Crystal record: Au3PO4 (P-3m1)

Au3PO4 was built from Cu3PO4 (P-3m1) by replacing Cu by Au.

r2SCAN+D3(BJ): meta-GGA DFT (our DFT code), gave the structure
rVV10: plane-wave DFT (our DFT code), relaxed for itself

Computing times, on virtual CPUs of a shared AMD EPYC server
Method | k-points | One run
r2SCAN+D3(BJ) (our DFT code) | 6×6×6 | 1.7 min on 1 CPU
rVV10 (our DFT code) | 6×6×6 | 63 s on 1 CPU
r2SCAN (our DFT code) | 6×6×6 | 59 s on 1 CPU
HISS+SOC (our DFT code) | 3×3×3 | 8.9 min on 6 CPUs
HSE06+D3(BJ) (VASP) | 3×3×3 | not given
One run is the wall time to compute the 16-atom cell from scratch, at fixed geometry with those k-points, plus any analysis of its bands, orbitals and charges, which differs between methods.

A machine-learned potential finds that this structure, once disturbed, distorts and gains at least 141 meV per atom. The formation energy's elemental references include orthorhombic P. The density of states is a broadened average over interpolated bands, and can be 20% or more from the value at the Fermi level itself.

Property | Method and value
Formation energy (eV/atom) | r2SCAN+D3(BJ) gives −0.797, rVV10 gives −0.804
Volume per atom (Å³) | r2SCAN+D3(BJ) gives 14.03, rVV10 gives 14.77
Density of states within 0.4 eV of E_F (states/eV per atom) | r2SCAN+D3(BJ) gives 0.51, rVV10 gives 0.54
Highest phonon at Γ (cm⁻¹) | r2SCAN+D3(BJ) gives 951, rVV10 gives 878

It has no band gap in r2SCAN+D3(BJ), and the states at the Fermi level are mainly Au d and O p.

At 0 K, r2SCAN+D3(BJ) finds it unstable, with imaginary vibration at the zone centre (down to 109i cm⁻¹).

data_Au3PO4
_symmetry_space_group_name_H-M 'P-3m1'
_symmetry_Int_Tables_number 164
_cell_length_a 7.083
_cell_length_b 7.083
_cell_length_c 5.167
_cell_angle_alpha 90
_cell_angle_beta 90
_cell_angle_gamma 120
loop_
_atom_site_label
_atom_site_fract_x
_atom_site_fract_y
_atom_site_fract_z
O1 0.6667 0.3333 0.0284
O2 0.4298 0.2149 0.4268
P1 0.6667 0.3333 0.3265
Au1 0.1377 0.2754 0.1949